Relaxed structures: Y10Ge3Si3

One point defect at a time was put into Y10Ge3Si3: Y vacancy (next to 3 Ge); Y interstitial. The perfect cell has 32 atoms. Its lattice was held, and the atoms relaxed.

A neutral Y vacancy (next to 3 Ge) in Y10Ge3Si3 (P-62m), 32-atom cell, relaxed in PBE (GPAW):
{"group": "Amm2", "cell": {"a": 12.8, "b": 14.683, "c": 8.477}, "sites": [["Ge", "2a", 0, 0, 0.6246], ["Ge", "2b", 0.5, 0, 0.6055], ["Ge", "4d", 0, 0.2018, 0.1941], ["Ge", "4e", 0.5, 0.197, 0.1987], ["Si", "4c", 0.266, 0, 0.3948], ["Si", "8f", 0.2465, 0.1967, 0.8033], ["Y", "2b", 0.5, 0, 0.2475], ["Y", "4c", 0.2529, 0, 0.7533], ["Y", "4d", 0, 0.1261, 0.884], ["Y", "4e", 0.5, 0.1207, 0.8783], ["Y", "8f", 0.1238, 0.1552, 0.4908], ["Y", "8f", 0.249, 0.123, 0.1233], ["Y", "8f", 0.3742, 0.1709, 0.5008]]}

A neutral Y interstitial in Y10Ge3Si3 (P-62m), 32-atom cell, relaxed in PBE (GPAW):
33
Lattice="0 7.3414 4.2386 0 -7.3414 4.2386 12.7997 0 0" pbc="T T T"
Y 3.207 -1.808 1.044
Y 9.674 -1.744 1.007
Y 9.216 1.891 1.151
Ge 0.033 -2.826 1.632
Ge 6.349 -2.862 1.652
Y 6.373 -0.002 2.074
Y 0.071 -0.003 2.198
Si 9.493 -4.493 2.594
Si 3.569 -4.424 2.554
Y 0.988 -5.214 3.01
Y 0.071 5.436 3.142
Y 6.381 -5.489 3.169
Y 6.373 5.545 3.203
Si 3.253 0.014 3.295
Si 9.599 0.004 3.312
Y 11.432 -6.36 3.672
Y 8.002 -2.43 4.141
Y 1.682 2.457 4.079
Y 11.2 -2.532 4.242
Y 4.823 2.46 4.171
Y 4.823 -2.382 4.262
Y 1.682 -2.305 4.31
Y 11.2 2.401 4.31
Y 8.002 2.541 4.272
Ge 6.386 0.016 5.138
Y 3.383 -5.506 5.297
Ge 0.048 0.091 5.286
Ge 0.048 -4.532 5.756
Ge 6.386 -4.442 5.894
Y 9.216 -0.052 6.264
Y 3.383 0.001 6.359
Si 9.599 -2.866 6.818
Si 3.253 -2.847 6.817
